Ba3ZnO4 (Amm2)

This crystal was modelled from BaO (P42/mnm) by replacing 25% of the Ba by Sr in an ordered pattern, then replacing Sr by Zn.

The geometry is from HSE06 (VASP, 520 eV cutoff) under symmetry constraints. Values from r2SCAN (VASP), the machine-learned potential MACE-MPA-0 and MS1 (VASP) follow a separate relaxation.

Computing times, on virtual CPUs of a shared Intel Xeon server
Method | k-points | One run
HSE06 (VASP) | 3×3×4 | not given
r2SCAN (VASP) | 4×4×7 | not given
MS1 (VASP) | 4×4×7 | not given
rSCAN (Quantum ESPRESSO) | 4×4×7 | 5.9 min on 6 CPUs
DD-r2SCANH (VASP) | 2×2×4 | not given
MACE-MPA-0 | n/a | under 1 s on 1 CPU
One run is the wall time to compute the 8-atom cell from scratch, at fixed geometry with those k-points, plus any analysis of its bands, orbitals and charges, which differs between methods. One run of DD-r2SCANH (VASP) leaves out the run for its permittivity. Semilocal runs correct the energies, forces and stresses of HSE06 (VASP) for a coarse k-mesh, and a single run's time leaves them out.

A machine-learned potential finds that this structure, once disturbed, distorts and gains at least 102 meV per atom. MS1 is a meta-GGA “made simple”, with one fitted parameter. MS1 typically makes a semiconductor's gap 0.6 eV too narrow. The HSE06 k-mesh is coarse, which can put its gap about 0.05 eV off.

The crystal is orthorhombic (Amm2). Its primitive cell in extended XYZ format, in Å:
8
Lattice="6.6635 -0.3261 0 -0.3261 6.6635 0 0 0 4.0107" pbc="T T T"
O 1.096 5.79 0
O 5.79 1.096 0
O 4.222 4.222 2.005
O 1.791 1.791 2.005
Zn 1.112 1.112 0
Ba 5.233 5.233 0
Ba 1.712 4.395 2.005
Ba 4.395 1.712 2.005

At 0 K, PBEsol in the program VASP finds it unstable, with imaginary vibration at the zone centre (down to 89i cm⁻¹).

Property | HSE06 | r2SCAN | MACE-MPA-0 | MS1
Band gap (eV) | 2.83 | 1.84 | n/a | 1.94
Formation energy (eV/atom) | −2.185 | −2.326 | −2.192 | −2.222
Volume per atom (Å³) | 22.21 | 21.86 | 23.48 | 22.23
Harmonic-mean electron mass (m_e) | 0.434 | 0.437 | n/a | 0.451
Highest TO phonon at Γ (cm⁻¹) | n/a | n/a | 443 | n/a

In HSE06 the gap is indirect; the conduction edge is mainly Zn s, Ba s and O s. The hybrid DD-r2SCANH in the program VASP disagrees on the band gap, giving 3.73 eV. Local-orbital PBEsol+D3(BJ) in the program SIESTA has no result, as its relaxation didn't settle in 14 steps. The force field rigid-ion Morse has no result, as it relaxes the crystal to another structure.